CrFeIr4Ge2 (R-3m)

CrFeIr4Ge2 was modelled from CrFeRh4Ge2 (R-3m; itself made from MnRh2Ge by substitution) by replacing Rh by Ir.

The geometry is from PBEsol (VASP, 500 eV cutoff) under symmetry constraints. Single-point runs followed with r2SCAN (VASP). Values from the machine-learned potential PET-OMat-S follow a separate relaxation.

Computing times, on virtual CPUs of a shared server
Method | k-points | One run
PBEsol (VASP) | 10×10×10 | 3.8 min on 6 CPUs
r2SCAN (VASP) | 10×10×10 | 5.5 min on 8 CPUs
PET-OMat-S | n/a | under 1 s on 1 CPU
One run is the wall time to compute the 8-atom cell from scratch, at fixed geometry with those k-points, plus any analysis of its bands, orbitals and charges, which differs between methods.

A machine-learned potential finds that this structure, once disturbed, distorts and gains at least 116 meV per atom. The density of states is a broadened average over interpolated bands, and can be 20% or more from the value at the Fermi level itself. The spins were started parallel, and another order may lie lower.

The crystal is trigonal (R-3m). Its primitive cell in POSCAR format:
CrFeIr4Ge2
1.0
-4.231 0 0
2.1155 -3.6642 0
2.1155 1.2214 7.1542
Cr Fe Ge Ir
1 1 2 4
Direct
0 0.5 0.5
0 0 0
0.4846 0.2423 0.7269
0.5154 0.7577 0.2731
0.2558 0.6279 0.8837
0.7442 0.3721 0.1163
0.2254 0.1127 0.3381
0.7746 0.8873 0.6619

Method | Formation energy (eV/atom) | Spin moment per atom (μB) | Volume per atom (Å³) | Density of states at E_F (states/eV per atom)
PBEsol | −0.003 | 0.86 | 13.86 | 0.90
PET-OMat-S | −0.018 | n/a | 14.42 | n/a
r2SCAN | n/a | 1.00 | n/a | 0.64

It has no band gap in PBEsol, and the states at the Fermi level are mainly Ir d and Fe d.

At 0 K, PET-OMat-S finds it unstable against strain.